Computed properties of Tl2HF (R-3m)

This crystal was built from Cs2HF (R-3m; itself made from CsF by substitution) by replacing Cs by Tl.

PBE: plane-wave DFT (GPAW), gave the structure
HSE06: hybrid DFT (VASP), at the PBE geometry
PET-MAD-S 1.6: machine-learned potential, relaxed for itself
RPBE: plane-wave DFT (Quantum ESPRESSO), relaxed for itself

Computing times, on virtual CPUs of a shared server
Method | k-points | One run
PBE (GPAW) | 7×7×7 | 73 s on 2 CPUs
RPBE (Quantum ESPRESSO) | 7×7×7 | not given
HSE06 (VASP) | 4×4×4 | not given
PET-MAD-S 1.6 | n/a | under 1 s on 1 CPU
One run is the wall time to compute the 4-atom cell from scratch, at fixed geometry with those k-points, plus any analysis of its bands, orbitals and charges, which differs between methods.

A machine-learned potential finds that this structure, once disturbed, distorts and gains at least 76 meV per atom. Spin-orbit coupling is left out of the properties listed below, though the crystal holds Tl.

data_Tl2HF
_symmetry_space_group_name_H-M 'R-3m'
_symmetry_Int_Tables_number 166
_cell_length_a 3.946
_cell_length_b 3.946
_cell_length_c 19.36
_cell_angle_alpha 90
_cell_angle_beta 90
_cell_angle_gamma 120
loop_
_atom_site_label
_atom_site_fract_x
_atom_site_fract_y
_atom_site_fract_z
H1 0 0 0
F1 0 0 0.5
Tl1 0 0 0.2516

Tl has 3 F at 2.81 and 3 H at 2.77 Å.

Property | PBE | HSE06 | PET-MAD-S 1.6 | RPBE
Band gap (eV) | 0.03 | 0.50 | n/a | 0.64
Formation energy (eV/atom) | −0.591 | n/a | −0.695 | −0.620
Volume per atom (Å³) | 21.76 | n/a | 20.46 | 24.05
Bulk modulus (GPa) | 23 | n/a | 28 | n/a
Shear modulus (GPa) | 9 | n/a | 5 | n/a
Debye temperature from elasticity (K) | 129 | n/a | 97 | n/a
Highest TO phonon at Γ (cm⁻¹) | 477 | n/a | 484 | n/a

At 0 K, PBE finds it unstable, with imaginary vibration at the zone centre (down to 89i cm⁻¹).